Relaxed structures: Ti2Sn

The amount of Sb in Ti2Sn was varied, by putting it in place of one Sn atom in cells of 48, 24 and 12 atoms. In each cell the atoms and the lattice relaxed.

Ti2Sn (P63/mmc), relaxed in LAK (VASP):
{"group": "P6_3/mmc", "cell": {"a": 4.792, "c": 5.7}, "sites": [["Sn", "2d", "1/3", "2/3", 0.75], ["Ti", "2a", 0, 0, 0], ["Ti", "2c", "1/3", "2/3", 0.25]]}

Ti2Sn (P63/mmc), relaxed in HISS+SOC (our DFT code):
{"group": "P6_3/mmc", "cell": {"a": 4.687, "c": 5.589}, "sites": [["Sn", "2d", "1/3", "2/3", 0.75], ["Ti", "2a", 0, 0, 0], ["Ti", "2c", "1/3", "2/3", 0.25]]}

Sb substituting for Sn in Ti2Sn (P63/mmc), 6.25% Sb, relaxed in r2SCAN (our DFT code):
{"group": "P-6m2", "cell": {"a": 9.463, "c": 11.227}, "sites": [["Sb", "1a", 0, 0, 0], ["Sn", "1b", 0, 0, 0.5], ["Sn", "2i", "2/3", "1/3", 0.25], ["Sn", "3j", 0.0001, 0.5001, 0], ["Sn", "3k", 0.5001, 0.0001, 0.5], ["Sn", "6n", 0.167, 0.3341, 0.2503], ["Ti", "1e", "2/3", "1/3", 0], ["Ti", "1f", "2/3", "1/3", 0.5], ["Ti", "2g", 0, 0, 0.2483], ["Ti", "2h", "1/3", "2/3", 0.1249], ["Ti", "2h", "1/3", "2/3", 0.3748], ["Ti", "3j", 0.1664, 0.3328, 0], ["Ti", "3k", 0.1666, 0.3333, 0.5], ["Ti", "6n", 0.3329, 0.1664, 0.1246], ["Ti", "6n", 0.3331, 0.1665, 0.3745], ["Ti", "6n", 0.5001, 0.0002, 0.2499]]}

Sb substituting for Sn in Ti2Sn (P63/mmc), 6.25% Sb, relaxed in PBEsol (our DFT code):
{"group": "P-6m2", "cell": {"a": 9.386, "c": 11.125}, "sites": [["Sb", "1a", 0, 0, 0], ["Sn", "1b", 0, 0, 0.5], ["Sn", "2i", "2/3", "1/3", 0.25], ["Sn", "3j", 0.0001, 0.5001, 0], ["Sn", "3k", 0.5001, 0.0001, 0.5], ["Sn", "6n", 0.167, 0.334, 0.2503], ["Ti", "1e", "2/3", "1/3", 0], ["Ti", "1f", "2/3", "1/3", 0.5], ["Ti", "2g", 0, 0, 0.2483], ["Ti", "2h", "1/3", "2/3", 0.1249], ["Ti", "2h", "1/3", "2/3", 0.3749], ["Ti", "3j", 0.1664, 0.3328, 0], ["Ti", "3k", 0.1666, 0.3333, 0.5], ["Ti", "6n", 0.3328, 0.1664, 0.1246], ["Ti", "6n", 0.3331, 0.1665, 0.3746], ["Ti", "6n", 0.5001, 0.0002, 0.2499]]}

Sb substituting for Sn in Ti2Sn (P63/mmc), 6.25% Sb, relaxed in HSE06 (our DFT code):
{"group": "P-6m2", "cell": {"a": 9.422, "c": 11.184}, "sites": [["Sb", "1a", 0, 0, 0], ["Sn", "1b", 0, 0, 0.5], ["Sn", "2i", "2/3", "1/3", 0.2499], ["Sn", "3j", 0.0001, 0.5001, 0], ["Sn", "3k", 0.5001, 0.0001, 0.5], ["Sn", "6n", 0.167, 0.3341, 0.2503], ["Ti", "1e", "2/3", "1/3", 0], ["Ti", "1f", "2/3", "1/3", 0.5], ["Ti", "2g", 0, 0, 0.2479], ["Ti", "2h", "1/3", "2/3", 0.1247], ["Ti", "2h", "1/3", "2/3", 0.3746], ["Ti", "3j", 0.1663, 0.3325, 0], ["Ti", "3k", 0.1666, 0.3331, 0.5], ["Ti", "6n", 0.3328, 0.1664, 0.1241], ["Ti", "6n", 0.3331, 0.1665, 0.3741], ["Ti", "6n", 0.5001, 0.0001, 0.2497]]}

Sb substituting for Sn in Ti2Sn (P63/mmc), 12.5% Sb, relaxed in r2SCAN (our DFT code):
{"group": "Fmm2", "cell": {"a": 9.466, "b": 11.22, "c": 16.39}, "sites": [["Sb", "4a", 0, 0, 0.2082], ["Sn", "4a", 0, 0, 0.7084], ["Sn", "8b", 0.25, 0.25, 0.2921], ["Sn", "8c", 0, 0.2496, 0.5414], ["Sn", "8d", 0.2498, 0, 0.9583], ["Ti", "4a", 0, 0, 0.0418], ["Ti", "4a", 0, 0, 0.5416], ["Ti", "8b", 0.25, 0.25, 0.4585], ["Ti", "8c", 0, 0.1248, 0.3747], ["Ti", "8c", 0, 0.1253, 0.8749], ["Ti", "8c", 0, 0.2484, 0.2084], ["Ti", "8d", 0.2496, 0, 0.2914], ["Ti", "16e", 0.2498, 0.125, 0.1252]]}

Sb substituting for Sn in Ti2Sn (P63/mmc), 12.5% Sb, relaxed in PBEsol (our DFT code):
{"group": "Fmm2", "cell": {"a": 9.388, "b": 11.117, "c": 16.256}, "sites": [["Sb", "4a", 0, 0, 0.2082], ["Sn", "4a", 0, 0, 0.7083], ["Sn", "8b", 0.25, 0.25, 0.2921], ["Sn", "8c", 0, 0.2496, 0.5414], ["Sn", "8d", 0.2498, 0, 0.9582], ["Ti", "4a", 0, 0, 0.0418], ["Ti", "4a", 0, 0, 0.5416], ["Ti", "8b", 0.25, 0.25, 0.4586], ["Ti", "8c", 0, 0.1248, 0.3747], ["Ti", "8c", 0, 0.1252, 0.8749], ["Ti", "8c", 0, 0.2484, 0.2084], ["Ti", "8d", 0.2496, 0, 0.2914], ["Ti", "16e", 0.2497, 0.125, 0.1252]]}

Sb substituting for Sn in Ti2Sn (P63/mmc), 12.5% Sb, relaxed in HSE06 (our DFT code):
{"group": "Fmm2", "cell": {"a": 9.426, "b": 11.173, "c": 16.318}, "sites": [["Sb", "4a", 0, 0, 0.2084], ["Sn", "4a", 0, 0, 0.7084], ["Sn", "8b", 0.25, 0.25, 0.292], ["Sn", "8c", 0, 0.2496, 0.5413], ["Sn", "8d", 0.2499, 0, 0.9583], ["Ti", "4a", 0, 0, 0.042], ["Ti", "4a", 0, 0, 0.5417], ["Ti", "8b", 0.25, 0.25, 0.4585], ["Ti", "8c", 0, 0.1246, 0.3747], ["Ti", "8c", 0, 0.1256, 0.8749], ["Ti", "8c", 0, 0.2479, 0.2084], ["Ti", "8d", 0.2494, 0, 0.2913], ["Ti", "16e", 0.2497, 0.125, 0.1252]]}

Sb substituting for Sn in Ti2Sn (P63/mmc), 25% Sb, relaxed in r2SCAN (our DFT code):
12
Lattice="4.7335 0 0 -2.3667 4.0993 0 0 0 11.2083" pbc="T T T"
Ti 0 0 0.016
Sn 2.367 1.366 1.391
Ti 0 2.733 1.427
Ti 0 0 2.813
Ti 2.367 1.366 4.203
Sb 0 2.733 4.203
Ti 0 0 5.594
Sn 2.367 1.366 7.015
Ti 0 2.733 6.979
Ti 0 0 8.391
Ti 2.367 1.366 9.807
Sn 0 2.733 9.807

Sb substituting for Sn in Ti2Sn (P63/mmc), 25% Sb, relaxed in PBEsol (our DFT code):
12
Lattice="4.6933 0 0 -2.3467 4.0645 0 0 0 11.1091" pbc="T T T"
Ti 0 0 0.012
Sn 2.347 1.355 1.38
Ti 0 2.71 1.412
Ti 0 0 2.786
Ti 2.347 1.355 4.166
Sb 0 2.71 4.166
Ti 0 0 5.546
Ti 0 2.71 6.919
Sn 2.347 1.355 6.952
Ti 0 0 8.32
Ti 2.347 1.355 9.72
Sn 0 2.71 9.72

Sb substituting for Sn in Ti2Sn (P63/mmc), 25% Sb, relaxed in LDA (Quantum ESPRESSO):
12
Lattice="4.6481 0 0 -2.324 4.0253 0 0 0 10.9815" pbc="T T T"
Ti 0 0 0.011
Sn 2.324 1.342 1.364
Ti 0 2.684 1.393
Ti 0 0 2.752
Ti 2.324 1.342 4.118
Sb 0 2.684 4.118
Ti 0 0 5.484
Ti 0 2.684 6.843
Sn 2.324 1.342 6.872
Ti 0 0 8.225
Ti 2.324 1.342 9.609
Sn 0 2.684 9.609

Sb substituting for Sn in Ti2Sn (P63/mmc), 25% Sb, relaxed in LAK (VASP):
12
Lattice="4.7925 0 0 -2.3963 4.1505 0 0 0 11.3561" pbc="T T T"
Ti 0 0 0.015
Sn 2.396 1.383 1.405
Ti 0 2.767 1.446
Ti 0 0 2.846
Ti 2.396 1.383 4.259
Sb 0 2.767 4.259
Ti 0 0 5.671
Sn 2.396 1.383 7.112
Ti 0 2.767 7.072
Ti 0 0 8.502
Ti 2.396 1.383 9.937
Sn 0 2.767 9.937

Sb substituting for Sn in Ti2Sn (P63/mmc), 25% Sb, relaxed in HISS+SOC (our DFT code):
12
Lattice="4.6975 0 0 -2.3488 4.0682 0 0 0 11.1172" pbc="T T T"
Ti 0 0 0.056
Sn 2.349 1.356 1.38
Ti 0 2.712 1.428
Ti 0 0 2.841
Ti 2.349 1.356 4.169
Sb 0 2.712 4.169
Ti 0 0 5.497
Ti 0 2.712 6.91
Sn 2.349 1.356 6.958
Ti 0 0 8.282
Ti 2.349 1.356 9.728
Sn 0 2.712 9.728

Sb substituting for Sn in Ti2Sn (P63/mmc), 25% Sb, relaxed in HSE06 (our DFT code):
12
Lattice="4.7134 0 0 -2.3567 4.0819 0 0 0 11.1581" pbc="T T T"
Ti 0 0 0.04
Sn 2.357 1.361 1.385
Ti 0 2.721 1.43
Ti 0 0 2.826
Ti 2.357 1.361 4.184
Sb 0 2.721 4.184
Ti 0 0 5.542
Ti 0 2.721 6.939
Sn 2.357 1.361 6.983
Ti 0 0 8.329
Ti 2.357 1.361 9.763
Sn 0 2.721 9.763
